Relaxed structures: TiCoPdGa

One point defect at a time was put into TiCoPdGa: Ti vacancy; Ti-on-Pd antisite; Co-on-Pd antisite. The perfect cell has 32 atoms. Its lattice was held, and the atoms relaxed.

A neutral Ti vacancy in TiCoPdGa (I-4m2), 32-atom cell, relaxed in r2SCAN:
{"group": "I-4m2", "cell": {"a": 7.784, "c": 14.177}, "sites": [["Co", "8i", 0, 0.2496, 0.3759], ["Co", "8i", 0, 0.2549, 0.8689], ["Ga", "2c", 0, 0.5, 0.25], ["Ga", "2d", 0, 0.5, 0.75], ["Ga", "4e", 0, 0, 0.2503], ["Ga", "8g", 0.2403, 0.2403, 0], ["Pd", "8i", 0, 0.2446, 0.1231], ["Pd", "8i", 0, 0.2487, 0.6222], ["Ti", "2b", 0, 0, 0.5], ["Ti", "4f", 0, 0.5, 0.0023], ["Ti", "8h", 0.2493, 0.2507, 0.75]]}

A neutral Ti vacancy in TiCoPdGa (I-4m2), 32-atom cell, relaxed in PBEsol:
{"group": "I-4m2", "cell": {"a": 7.728, "c": 14.166}, "sites": [["Co", "8i", 0, 0.2499, 0.376], ["Co", "8i", 0, 0.2546, 0.8686], ["Ga", "2c", 0, 0.5, 0.25], ["Ga", "2d", 0, 0.5, 0.75], ["Ga", "4e", 0, 0, 0.2512], ["Ga", "8g", 0.2395, 0.2395, 0], ["Pd", "8i", 0, 0.2434, 0.1235], ["Pd", "8i", 0, 0.2489, 0.6218], ["Ti", "2b", 0, 0, 0.5], ["Ti", "4f", 0, 0.5, 0.003], ["Ti", "8h", 0.2489, 0.2511, 0.75]]}

A neutral Ti-on-Pd antisite in TiCoPdGa (I-4m2), 32-atom cell, relaxed in r2SCAN:
{"group": "I-4m2", "cell": {"a": 7.784, "c": 14.177}, "sites": [["Co", "2c", 0, 0.5, 0.25], ["Co", "2d", 0, 0.5, 0.75], ["Co", "4e", 0, 0, 0.2458], ["Co", "8g", 0.2498, 0.2498, 0], ["Ga", "8i", 0, 0.2486, 0.6251], ["Ga", "8i", 0, 0.25, 0.1249], ["Pd", "2b", 0, 0, 0.5], ["Pd", "4f", 0, 0.5, 0.0006], ["Pd", "8h", 0.2497, 0.2503, 0.25], ["Ti", "2a", 0, 0, 0], ["Ti", "8i", 0, 0.2483, 0.3748], ["Ti", "8i", 0, 0.2533, 0.8737]]}

A neutral Ti-on-Pd antisite in TiCoPdGa (I-4m2), 32-atom cell, relaxed in PBEsol:
{"group": "I-4m2", "cell": {"a": 7.728, "c": 14.166}, "sites": [["Co", "2c", 0, 0.5, 0.25], ["Co", "2d", 0, 0.5, 0.75], ["Co", "4e", 0, 0, 0.2468], ["Co", "8g", 0.2494, 0.2494, 0], ["Ga", "8i", 0, 0.2489, 0.6252], ["Ga", "8i", 0, 0.2502, 0.125], ["Pd", "2b", 0, 0, 0.5], ["Pd", "4f", 0, 0.5, 0.0003], ["Pd", "8h", 0.2498, 0.2502, 0.25], ["Ti", "2a", 0, 0, 0], ["Ti", "8i", 0, 0.2483, 0.3748], ["Ti", "8i", 0, 0.2523, 0.8738]]}

A neutral Co-on-Pd antisite in TiCoPdGa (I-4m2), 32-atom cell, relaxed in r2SCAN:
{"group": "I-4m2", "cell": {"a": 7.784, "c": 14.177}, "sites": [["Co", "2a", 0, 0, 0], ["Co", "2c", 0, 0.5, 0.25], ["Co", "2d", 0, 0.5, 0.75], ["Co", "4e", 0, 0, 0.251], ["Co", "8g", 0.2487, 0.2487, 0], ["Ga", "8i", 0, 0.2471, 0.1205], ["Ga", "8i", 0, 0.2525, 0.6257], ["Pd", "2b", 0, 0, 0.5], ["Pd", "4f", 0, 0.5, 0.5008], ["Pd", "8h", 0.2497, 0.2503, 0.25], ["Ti", "8i", 0, 0.2415, 0.8798], ["Ti", "8i", 0, 0.2501, 0.3742]]}

A neutral Co-on-Pd antisite in TiCoPdGa (I-4m2), 32-atom cell, relaxed in PBEsol:
{"group": "I-4m2", "cell": {"a": 7.728, "c": 14.166}, "sites": [["Co", "2a", 0, 0, 0], ["Co", "2c", 0, 0.5, 0.25], ["Co", "2d", 0, 0.5, 0.75], ["Co", "4e", 0, 0, 0.2511], ["Co", "8g", 0.2489, 0.2489, 0], ["Ga", "8i", 0, 0.2472, 0.121], ["Ga", "8i", 0, 0.2526, 0.6256], ["Pd", "2b", 0, 0, 0.5], ["Pd", "4f", 0, 0.5, 0.5007], ["Pd", "8h", 0.2499, 0.2501, 0.25], ["Ti", "8i", 0, 0.2416, 0.8799], ["Ti", "8i", 0, 0.25, 0.3742]]}
